Relaxed structures: Pt5Al3

In Pt5Al3, one Al atom in 12 (next to 4 Al and 8 Pt) was replaced by Zn, Ge or Pb. All runs used one cell of 32 atoms, in which the atoms and the lattice relaxed.

Pt5Al3 (Pbam), relaxed in PBEsol (VASP):
{"group": "Pbam", "cell": {"a": 5.411, "b": 10.754, "c": 3.954}, "sites": [["Al", "2a", 0, 0, 0], ["Al", "4h", 0.1863, 0.6395, 0.5], ["Pt", "2c", 0, 0.5, 0], ["Pt", "4g", 0.0647, 0.2335, 0], ["Pt", "4h", 0.2092, 0.892, 0.5]]}

Zn substituting for Al (next to 4 Al and 8 Pt) in Pt5Al3 (Pbam), 1 in 12, relaxed in PBEsol (VASP):
{"group": "C2/m", "cell": {"a": 10.821, "b": 7.898, "c": 10.752, "beta": 90.04}, "sites": [["Al", "2c", 0, 0, 0.5], ["Al", "4i", 0.25, 0.5, 0.0004], ["Al", "8j", 0.0935, 0.2499, 0.8606], ["Al", "8j", 0.1541, 0.2536, 0.3627], ["Pt", "2a", 0, 0, 0], ["Pt", "2b", 0, 0.5, 0], ["Pt", "4i", 0.0309, 0.5, 0.2624], ["Pt", "4i", 0.0325, 0, 0.2656], ["Pt", "4i", 0.2184, 0.5, 0.766], ["Pt", "4i", 0.2185, 0, 0.7647], ["Pt", "4i", 0.2469, 0, 0.4972], ["Pt", "8j", 0.1062, 0.2496, 0.6108], ["Pt", "8j", 0.1463, 0.2499, 0.1077], ["Zn", "2d", 0, 0.5, 0.5]]}

Ge substituting for Al (next to 4 Al and 8 Pt) in Pt5Al3 (Pbam), 1 in 12, relaxed in PBEsol (VASP):
{"group": "C2/m", "cell": {"a": 10.875, "b": 7.9, "c": 10.762, "beta": 90.4}, "sites": [["Al", "2c", 0, 0, 0.5], ["Al", "4i", 0.2498, 0, 0.9991], ["Al", "8j", 0.0925, 0.2498, 0.8608], ["Al", "8j", 0.1599, 0.2488, 0.357], ["Ge", "2d", 0, 0.5, 0.5], ["Pt", "2a", 0, 0, 0], ["Pt", "2b", 0, 0.5, 0], ["Pt", "4i", 0.0322, 0, 0.2677], ["Pt", "4i", 0.0324, 0.5, 0.2669], ["Pt", "4i", 0.2168, 0, 0.7652], ["Pt", "4i", 0.2177, 0.5, 0.7683], ["Pt", "4i", 0.2455, 0, 0.4983], ["Pt", "8j", 0.1048, 0.2521, 0.6066], ["Pt", "8j", 0.1453, 0.2501, 0.1073]]}

Pb substituting for Al (next to 4 Al and 8 Pt) in Pt5Al3 (Pbam), 1 in 12, relaxed in PBEsol (VASP):
{"group": "C2/m", "cell": {"a": 10.942, "b": 7.91, "c": 10.926, "beta": 90.5}, "sites": [["Al", "2c", 0, 0, 0.5], ["Al", "4i", 0.2497, 0.5, 0.9987], ["Al", "8j", 0.0931, 0.2487, 0.137], ["Al", "8j", 0.1561, 0.2489, 0.6485], ["Pb", "2d", 0, 0.5, 0.5], ["Pt", "2a", 0, 0, 0], ["Pt", "2b", 0, 0.5, 0], ["Pt", "4i", 0.0294, 0.5, 0.7457], ["Pt", "4i", 0.0307, 0, 0.7344], ["Pt", "4i", 0.2199, 0.5, 0.2269], ["Pt", "4i", 0.2213, 0, 0.2311], ["Pt", "4i", 0.2358, 0, 0.5121], ["Pt", "8j", 0.1151, 0.2449, 0.3804], ["Pt", "8j", 0.1452, 0.249, 0.8953]]}
